Crystal record: SrMg2CdH8 (P-3m1)

This crystal was built from SrMg2FeH8 (P-3m1) by replacing Fe by Cd.

Method
We optimised the atoms and lattice with plane-wave PBE in GPAW, keeping the symmetry. We then ran the hybrid HSE03 (VASP) on the result. For comparison we relaxed it with the machine-learned potential PET-OMat-S.

Computing times, on virtual CPUs of a shared server
Method | k-points | One run
PBE (GPAW) | 7×7×4 | 96 s on 2 CPUs
HSE03 (VASP) | 4×4×2 | not given
PET-OMat-S | n/a | under 1 s on 1 CPU
One run is the wall time to compute the 12-atom cell from scratch, at fixed geometry with those k-points, plus any analysis of its bands, orbitals and charges, which differs between methods.

A machine-learned potential finds that this structure, once disturbed, distorts and gains at least 161 meV per atom. Relaxed with PBE (VASP) in place of PBE (GPAW), this cell has proportions that differ by 3%, so its geometry is uncertain.

Structure
{"space_group": "P-3m1 (No. 164)", "abc_angstrom": [5.204, 5.204, 6.345], "angles": [90, 90, 120], "sites": [["H", "6i", 0.3674, 0.1837, 0.167], ["H", "2d", 0.3333, 0.6667, 0.3683], ["Mg", "2d", 0.3333, 0.6667, 0.0794], ["Cd", "1a", 0, 0, 0], ["Sr", "1b", 0, 0, 0.5]]}

Properties
Property | Method and value
Band gap (eV) | PBE gives 1.79, HSE03 gives 2.55
Formation energy (eV/atom) | PBE gives 0.060, PET-OMat-S gives 0.044
Volume per atom (Å³) | PBE gives 12.40, PET-OMat-S gives 12.43
Harmonic-mean electron mass (m_e) | PBE gives 0.376

In PBE the gap is indirect; the valence edge is mainly H s and Cd d; the conduction edge is mainly Cd s and Mg s. In VASP, PBE gives a volume per atom of 12.85 Å³. Local-orbital LDA in the program SIESTA has no result, as it relaxes the crystal to another structure. TASK in the program GPAW has no result, as it didn't converge within the allowed steps.

Stability
At 0 K, PET-OMat-S finds it unstable, with imaginary vibration at the zone centre (down to 558i cm⁻¹). In PBE it is unstable against its elements.